Relaxed structures: FePt3Ni2

Biaxial strain was applied to FePt3Ni2 in the (001) plane. Positive strain is tensile. Indices refer to the conventional cell of the ordered crystal (Pmmm). On the tetragonal axes of the simpler crystal in which Fe and Ni aren't told apart, (001) is of the type {100}. The atoms and the rest of the lattice relaxed, so that the only stress is the imposed one.

FePt3Ni2 (Pmmm), +0.5% biaxial strain in the (001) plane, spin-polarized, relaxed in PBE (VASP):
{"group": "Pmmm", "cell": {"a": 2.731, "b": 3.696, "c": 16.278}, "sites": [["Fe", "2t", 0.5, 0.5, 0.412], ["Ni", "2t", 0.5, 0.5, 0.0831], ["Ni", "2t", 0.5, 0.5, 0.247], ["Pt", "1a", 0, 0, 0], ["Pt", "1c", 0, 0, 0.5], ["Pt", "2q", 0, 0, 0.1657], ["Pt", "2q", 0, 0, 0.3319]]}

FePt3Ni2 (Pmmm), +1% biaxial strain in the (001) plane, spin-polarized, relaxed in PBE (VASP):
{"group": "Pmmm", "cell": {"a": 2.745, "b": 3.714, "c": 16.22}, "sites": [["Fe", "2t", 0.5, 0.5, 0.4119], ["Ni", "2t", 0.5, 0.5, 0.0831], ["Ni", "2t", 0.5, 0.5, 0.2469], ["Pt", "1a", 0, 0, 0], ["Pt", "1c", 0, 0, 0.5], ["Pt", "2q", 0, 0, 0.1657], ["Pt", "2q", 0, 0, 0.3319]]}

FePt3Ni2 (Pmmm), +1.5% biaxial strain in the (001) plane, spin-polarized, relaxed in PBE (VASP):
{"group": "Pmmm", "cell": {"a": 2.758, "b": 3.733, "c": 16.165}, "sites": [["Fe", "2t", 0.5, 0.5, 0.4119], ["Ni", "2t", 0.5, 0.5, 0.083], ["Ni", "2t", 0.5, 0.5, 0.2469], ["Pt", "1a", 0, 0, 0], ["Pt", "1c", 0, 0, 0.5], ["Pt", "2q", 0, 0, 0.1657], ["Pt", "2q", 0, 0, 0.3319]]}

FePt3Ni2 (Pmmm), +1.5% biaxial strain in the (001) plane, other dimensions held, spin-polarized, relaxed in PBE (VASP):
{"group": "Pmmm", "cell": {"a": 2.758, "b": 3.733, "c": 16.339}, "sites": [["Fe", "2t", 0.5, 0.5, 0.4117], ["Ni", "2t", 0.5, 0.5, 0.0831], ["Ni", "2t", 0.5, 0.5, 0.2468], ["Pt", "1a", 0, 0, 0], ["Pt", "1c", 0, 0, 0.5], ["Pt", "2q", 0, 0, 0.1656], ["Pt", "2q", 0, 0, 0.3319]]}
